Relaxed structures: Hf4SnGeSi2O16

One point defect at a time was put into Hf4SnGeSi2O16: O vacancy (site 2 of 4); Si-on-Hf antisite (site 3 of 3); O interstitial. The perfect cell has 24 atoms. Its lattice was held, and the atoms relaxed.

Hf4SnGeSi2O16 (P-4m2), relaxed in PBEsol (VASP):
{"group": "P-4m2", "cell": {"a": 6.643, "c": 6.24}, "sites": [["Ge", "1d", 0, 0, 0.5], ["Hf", "1a", 0, 0, 0], ["Hf", "1c", 0.5, 0.5, 0.5], ["Hf", "2g", 0, 0.5, 0.726], ["O", "4j", 0, 0.1879, 0.6954], ["O", "4j", 0, 0.3155, 0.0631], ["O", "4k", 0.1822, 0.5, 0.418], ["O", "4k", 0.3031, 0.5, 0.7773], ["Si", "2g", 0, 0.5, 0.2384], ["Sn", "1b", 0.5, 0.5, 0]]}

A neutral O vacancy (site 2 of 4) in Hf4SnGeSi2O16 (P-4m2), 24-atom cell, relaxed in PBEsol (VASP):
23
Lattice="0 0 6.2402 -6.6434 0 0 0 -6.6434 0" pbc="T T T"
Sn -3.322 -3.276 0.054
O -4.557 -6.63 0.374
O -2.087 -6.63 0.374
O -4.668 -3.241 1.433
O -1.975 -3.241 1.433
Si -3.322 -6.602 1.47
O 0 -5.584 1.875
Hf 0 -3.62 1.854
O -3.322 -5.37 2.577
O -3.322 -1.168 2.607
Ge 0 -0.471 2.973
Hf -3.322 -3.291 3.159
O -5.437 -3.362 3.689
O -1.207 -3.362 3.689
O -5.404 -6.584 4.262
O -1.239 -6.584 4.262
Hf -3.322 -6.607 4.522
Si 0 -3.242 4.817
O -3.322 -4.593 4.896
O -3.322 -1.992 4.868
O 0 -1.971 5.845
O 0 -4.441 5.931
Hf 0 -6.54 6.015

A neutral Si-on-Hf antisite (site 3 of 3) in Hf4SnGeSi2O16 (P-4m2), 24-atom cell, relaxed in PBEsol (VASP):
24
Lattice="0 0 6.2402 -6.6434 0 0 0 -6.6434 0" pbc="T T T"
Sn -3.469 -3.317 0.085
O -4.552 -6.638 0.375
O -2.07 -6.638 0.44
O -4.912 -3.317 1.426
O -2.089 -3.317 1.424
Si -3.333 -6.638 1.491
O -6.62 -5.204 1.976
O -6.62 -1.43 1.976
Si -6.446 -3.317 2.262
O -3.376 -5.422 2.613
O -3.376 -1.212 2.613
Ge -0.022 -6.638 3.056
Hf -3.269 -3.317 3.137
O -1.102 -3.317 3.53
O -5.422 -3.317 3.681
O -5.402 -6.638 4.276
O -1.3 -6.638 4.258
Hf -3.355 -6.638 4.532
Si -0.021 -3.317 4.829
O -3.289 -4.603 4.885
O -3.289 -2.031 4.885
O -0.03 -4.659 5.676
O -0.03 -1.975 5.676
Hf -0.023 -6.638 6.137

A neutral O interstitial in Hf4SnGeSi2O16 (P-4m2), 24-atom cell, relaxed in PBEsol (VASP):
25
Lattice="0 0 6.2402 -6.6434 0 0 0 -6.6434 0" pbc="T T T"
O -2.073 -6.621 0.355
O -4.51 -0.508 0.395
O -2.297 -3.21 1.211
Hf -0.294 -3.373 1.37
Si -3.298 -6.632 1.45
O -4.882 -3.213 1.636
O -6.575 -5.443 1.787
O -0.124 -1.288 1.802
O -3.397 -5.397 2.552
O -3.219 -1.15 2.623
Ge -6.591 -0.054 3.032
Hf -3.247 -3.233 3.082
O -0.956 -3.405 3.391
O -5.039 -3.222 4.208
O -1.171 -6.637 4.274
O -5.349 -0.082 4.285
Hf -3.253 -6.566 4.506
Si -6.593 -3.37 4.679
O -2.692 -4.532 4.804
O -2.914 -1.95 4.812
O -3.812 -4.856 5.732
O -0.051 -4.583 5.791
O -0.126 -2.155 5.788
Sn -3.894 -2.819 6.23
Hf -0.044 -0.052 6.181
